Relaxed structures: TaNbC2

One point defect at a time was put into TaNbC2: Nb vacancy; Ta vacancy. The perfect cell has 36 atoms. Its lattice was held, and the atoms relaxed.

A neutral Nb vacancy in TaNbC2 (P-6m2), 36-atom cell, relaxed in PBEsol (GPAW):
{"group": "R3m", "cell": {"a": 9.075, "c": 17.136}, "sites": [["C", "9b", 0.089, 0.5445, 0.6915], ["C", "9b", 0.0896, 0.5448, 0.8658], ["C", "9b", 0.1093, 0.2186, 0.8625], ["C", "9b", 0.1094, 0.2188, 0.6961], ["C", "9b", 0.1098, 0.5549, 0.1915], ["C", "9b", 0.1111, 0.2221, 0.3597], ["Nb", "3a", 0, 0, 0.4414], ["Nb", "3a", 0, 0, 0.7817], ["Nb", "18c", 0.0008, 0.3401, 0.7775], ["Ta", "3a", 0, 0, 0.267], ["Ta", "3a", 0, 0, 0.6129], ["Ta", "3a", 0, 0, 0.9549], ["Ta", "18c", 0.005, 0.3356, 0.6108]]}

A neutral Ta vacancy in TaNbC2 (P-6m2), 36-atom cell, relaxed in PBEsol (GPAW):
{"group": "R3m", "cell": {"a": 9.075, "c": 17.136}, "sites": [["C", "9b", 0.0876, 0.5438, 0.8585], ["C", "9b", 0.0877, 0.5438, 0.0323], ["C", "9b", 0.1096, 0.2192, 0.0286], ["C", "9b", 0.1098, 0.2196, 0.8634], ["C", "9b", 0.111, 0.5555, 0.3578], ["C", "9b", 0.1111, 0.2222, 0.5267], ["Nb", "3a", 0, 0, 0.1198], ["Nb", "3a", 0, 0, 0.435], ["Nb", "3a", 0, 0, 0.779], ["Nb", "18c", 0.0055, 0.336, 0.7776], ["Ta", "3a", 0, 0, 0.6079], ["Ta", "3a", 0, 0, 0.9482], ["Ta", "18c", 0.0009, 0.3402, 0.9442]]}
